Relaxed structures: Mg5ZnO6

One point defect at a time was put into Mg5ZnO6: O vacancy (site 5 of 6); Mg vacancy (site 2 of 5); Zn vacancy. The perfect cell has 48 atoms. Its lattice was held, and the atoms relaxed.

Mg5ZnO6 (Amm2), relaxed in PBEsol:
{"group": "Amm2", "cell": {"a": 4.219, "b": 3.492, "c": 18.103}, "sites": [["Mg", "2a", 0, 0, 0.1105], ["Mg", "2a", 0, 0, 0.4449], ["Mg", "2a", 0, 0, 0.7778], ["Mg", "2b", 0.5, 0, 0.2227], ["Mg", "2b", 0.5, 0, 0.8891], ["O", "2a", 0, 0, 0.2222], ["O", "2a", 0, 0, 0.5556], ["O", "2a", 0, 0, 0.8892], ["O", "2b", 0.5, 0, 0.1115], ["O", "2b", 0.5, 0, 0.4435], ["O", "2b", 0.5, 0, 0.778], ["Zn", "2b", 0.5, 0, 0.555]]}

A neutral O vacancy (site 5 of 6) in Mg5ZnO6 (Amm2), 48-atom cell, relaxed in PBEsol:
47
Lattice="4.219 6.9845 0 -4.219 6.9845 0 0 -1.7461 9.0513" pbc="T T T"
Zn -2.109 8.731 0.703
O -0.061 1.747 1.009
O -0.001 5.238 1.014
Zn 2.109 5.216 1.018
Zn -2.109 5.26 1.018
O 0.061 8.732 1.009
Zn 2.109 8.731 1.046
O 0.001 12.222 1.014
Mg 0.014 0.01 1.996
O 2.109 3.443 1.993
O -2.109 3.519 2.039
Mg 0.013 3.483 2
O -2.109 7.034 1.99
Mg -0.014 6.994 1.996
O 2.109 6.958 2.035
Mg -0.013 10.467 2
O 0.004 0.002 4.024
Mg -2.109 3.496 4.035
O 0.004 3.49 4.032
Mg 2.109 3.482 4.016
Mg -2.109 6.996 4.014
O -0.004 6.986 4.024
Mg 2.109 6.981 4.031
O -0.004 10.475 4.032
Mg 0.008 1.742 5.033
O -2.109 5.245 5.044
Mg -0.006 5.243 5.028
O 2.109 5.233 5.036
Mg -0.008 8.726 5.033
O 2.109 8.73 5.041
Mg 0.006 12.227 5.028
O -2.109 8.73 5.052
Mg 2.109 5.232 7.031
Mg 2.109 8.735 7.036
O 0.024 1.727 7.066
Mg -2.109 5.222 7.062
O -0.024 5.258 7.061
Mg -2.109 8.749 7.067
O -0.024 8.711 7.066
O 0.024 12.242 7.061
O -2.109 3.474 8.027
O 2.109 3.513 8.028
O 2.109 6.983 8.001
Mg -0.094 -0.001 8.082
Mg 0 3.493 8.075
Mg 0.094 6.984 8.082
Mg 0 10.478 8.075

A neutral Mg vacancy (site 2 of 5) in Mg5ZnO6 (Amm2), 48-atom cell, spin-polarized, relaxed in PBEsol:
47
Lattice="4.219 6.9845 0 -4.219 6.9845 0 0 -1.7461 9.0513" pbc="T T T"
O 0 1.777 1.01
Zn -2.102 5.237 0.981
O 0 5.242 1.018
Zn 2.102 5.237 0.981
Zn -2.11 8.733 0.981
O 0 8.715 0.988
Zn 2.11 8.733 0.981
O 0 12.205 1.016
Mg 0 0.01 1.963
O -2.101 3.499 1.982
Mg 0 3.496 2.05
O 2.101 3.499 1.982
O -2.103 6.979 1.973
Mg 0 6.991 2.038
O 2.103 6.979 1.973
Mg 0 10.456 1.986
O 0 0.191 3.898
O 0 10.28 3.91
O 0 3.516 4.024
O 0 6.962 4.014
Mg -2.228 3.525 4.073
Mg 2.228 3.525 4.073
Mg -2.224 6.952 4.064
Mg 2.224 6.952 4.064
Mg 0 1.798 5.031
O -2.032 5.241 5.033
Mg 0 5.24 5.034
O 2.032 5.241 5.033
Mg 0 8.675 5.031
O -2.111 8.728 5.059
O 2.111 8.728 5.059
Mg -2.22 5.239 6.999
O 0 5.235 7.047
Mg 2.22 5.239 6.999
Mg -2.11 8.731 7.047
Mg 2.11 8.731 7.047
O 0 1.765 7.061
O 0 8.715 7.061
O 0 12.224 7.261
Mg 0 3.517 8.036
Mg 0 6.957 8.024
Mg 0 0.03 8.055
O -2.102 3.484 8.053
O 2.102 3.484 8.053
O -2.103 6.993 8.05
O 2.103 6.993 8.05
Mg 0 10.451 8.057

A neutral Zn vacancy in Mg5ZnO6 (Amm2), 48-atom cell, spin-polarized, relaxed in PBEsol:
47
Lattice="4.219 6.9845 0 -4.219 6.9845 0 0 -1.7461 9.0513" pbc="T T T"
O 0 1.748 0.994
O 0.178 5.237 1.014
Zn 2.109 5.237 0.984
O 0 8.733 0.994
Zn 2.109 8.712 0.992
Zn -2.109 8.754 0.989
O -0.178 12.221 1.014
Mg 0.092 -0.032 1.991
Mg -0.094 3.525 1.998
O 2.109 3.489 1.992
Mg -0.092 6.952 1.991
O 2.109 6.987 1.984
Mg 0.094 10.509 1.998
O -2.109 3.312 2.085
O -2.109 7.165 2.072
O -0.007 -0.005 4.014
O 0.007 3.496 4.023
Mg 2.109 3.488 4.023
Mg -2.109 7.008 4.046
O 0.007 6.98 4.014
Mg 2.109 6.982 4.014
O -0.007 10.48 4.023
Mg -2.109 3.472 4.065
Mg -0.001 1.743 5.033
Mg 0.002 5.24 5.029
O 2.109 5.236 5.027
O -2.109 5.253 5.019
Mg 0.001 8.728 5.033
O 2.109 8.704 5.039
Mg -0.002 12.225 5.029
O -2.109 8.741 5.052
Mg -2.109 5.239 7.03
Mg 2.109 5.22 7.047
O 0.01 5.252 7.046
Mg 2.109 8.729 7.041
O -0.01 12.237 7.046
O 0.009 1.733 7.053
O -0.009 8.718 7.053
Mg -2.109 8.753 7.06
O -2.109 3.494 7.886
Mg 0 -0.001 8.033
O 2.109 3.496 8.044
Mg 0 6.984 8.033
Mg -0.107 3.494 8.083
O -2.109 6.995 8.059
O 2.109 6.97 8.062
Mg 0.107 10.478 8.083
